Relaxed structures: Mn2SSe

One point defect at a time was put into Mn2SSe: Se-on-S antisite; Mn vacancy; S-on-Se antisite. The perfect cell has 28 atoms. Its lattice was held, and the atoms relaxed.

A neutral Se-on-S antisite in Mn2SSe (R-3m), 28-atom cell, spin-polarized, relaxed in PBEsol (VASP):
{"group": "R3", "cell": {"a": 9.666, "c": 17.719}, "sites": [["Mn", "3a", 0, 0, 0.4027], ["Mn", "3a", 0, 0, 0.8831], ["Mn", "9b", 0.0439, 0.8089, 0.5505], ["Mn", "9b", 0.053, 0.8039, 0.0638], ["Mn", "9b", 0.1373, 0.4176, 0.8885], ["Mn", "9b", 0.1422, 0.4317, 0.4019], ["S", "9b", 0.046, 0.8081, 0.8096], ["S", "9b", 0.1414, 0.4287, 0.1428], ["Se", "3a", 0, 0, 0.1428], ["Se", "3a", 0, 0, 0.6429], ["Se", "9b", 0.0519, 0.8133, 0.3094], ["Se", "9b", 0.1466, 0.428, 0.643]]}

A neutral Mn vacancy in Mn2SSe (R-3m), 28-atom cell, spin-polarized, relaxed in PBEsol (VASP):
{"group": "R3", "cell": {"a": 9.666, "c": 17.719}, "sites": [["Mn", "3a", 0, 0, 0.8303], ["Mn", "9b", 0.0419, 0.8054, 0.4951], ["Mn", "9b", 0.0562, 0.807, 0.9811], ["Mn", "9b", 0.1379, 0.4281, 0.8307], ["Mn", "9b", 0.1435, 0.4183, 0.3097], ["S", "3a", 0, 0, 0.5723], ["S", "9b", 0.0432, 0.8032, 0.2352], ["S", "9b", 0.1443, 0.4294, 0.573], ["Se", "3a", 0, 0, 0.0717], ["Se", "9b", 0.0485, 0.8116, 0.7375], ["Se", "9b", 0.1328, 0.4225, 0.0752]]}

A neutral S-on-Se antisite in Mn2SSe (R-3m), 28-atom cell, spin-polarized, relaxed in PBEsol (VASP):
{"group": "R3", "cell": {"a": 9.666, "c": 17.719}, "sites": [["Mn", "3a", 0, 0, 0.3102], ["Mn", "3a", 0, 0, 0.8327], ["Mn", "9b", 0.0432, 0.8141, 0.9856], ["Mn", "9b", 0.0507, 0.81, 0.4973], ["Mn", "9b", 0.1435, 0.426, 0.3122], ["Mn", "9b", 0.1473, 0.4375, 0.8239], ["S", "3a", 0, 0, 0.0714], ["S", "3a", 0, 0, 0.5714], ["S", "9b", 0.0442, 0.8068, 0.2372], ["S", "9b", 0.1402, 0.4293, 0.5723], ["Se", "9b", 0.0475, 0.8113, 0.7382], ["Se", "9b", 0.1446, 0.4305, 0.0714]]}
